Trigonal RbGaGeBr6 from first principles

This crystal was modelled from RbScGeBr6 (P312) by replacing Sc by Ga.

Structure relaxed by r2SCAN in our DFT code. Also run on that structure: the hybrid HSE06 (our DFT code). Relaxed separately: PBEsol (our DFT code) and the machine-learned potential PET-OMat-S.

Computing times, on virtual CPUs of a shared AMD EPYC server
Method | k-points | One run
r2SCAN (our DFT code) | 4×4×3 | 37 s on 1 CPU
PBEsol (our DFT code) | 4×4×3 | 41 s on 1 CPU
LAK (VASP) | 4×4×3 | not given
MS0 (VASP) | 4×4×3 | not given
HSE06 (our DFT code) | 2×2×2 | 34 s on 1 CPU
DD-RSH-CAM (VASP) | 2×2×2 | not given
PET-OMat-S | n/a | under 1 s on 1 CPU
One run is the wall time to compute the 9-atom cell from scratch, at fixed geometry with those k-points, plus any analysis of its bands, orbitals and charges, which differs between methods. One run of DD-RSH-CAM (VASP) leaves out the run for its permittivity.

The formation energy's elemental references include the Br2 molecule.

data_RbGaGeBr6
_symmetry_space_group_name_H-M 'P312'
_symmetry_Int_Tables_number 149
_cell_length_a 6.98
_cell_length_b 6.98
_cell_length_c 7.605
_cell_angle_alpha 90
_cell_angle_beta 90
_cell_angle_gamma 120
loop_
_atom_site_label
_atom_site_fract_x
_atom_site_fract_y
_atom_site_fract_z
Ga1 0.3333 0.6667 0.5
Ge1 0.6667 0.3333 0.5
Br1 0.0279 0.6482 0.3032
Rb1 0 0 0

Rb has 6 Br at 3.44 Å; Ga has 6 Br at 2.55 Å; Ge has 6 Br at 2.81 Å.

At 0 K, r2SCAN finds a vibration that is very soft or unstable.

Property | Method and value
Band gap (eV) | r2SCAN gives 2.30, HSE06 gives 2.89, PBEsol gives 1.89
Formation energy (eV/atom) | r2SCAN gives −1.133, PBEsol gives −1.055, PET-OMat-S gives −1.064
Volume per atom (Å³) | r2SCAN gives 35.65, PBEsol gives 34.82, PET-OMat-S gives 37.10
Bulk modulus (GPa) | PBEsol gives 14, PET-OMat-S gives 13
Harmonic-mean electron mass (m_e) | r2SCAN gives 0.937, PBEsol gives 0.834
Mean electronic permittivity | r2SCAN gives 3.47, PBEsol gives 3.75

In r2SCAN the gap is indirect; the valence edge is mainly Br p and Ge s; the conduction edge is mainly Ga s and Br p. The hybrid DD-RSH-CAM in the program VASP disagrees on the band gap, giving 4.12 eV.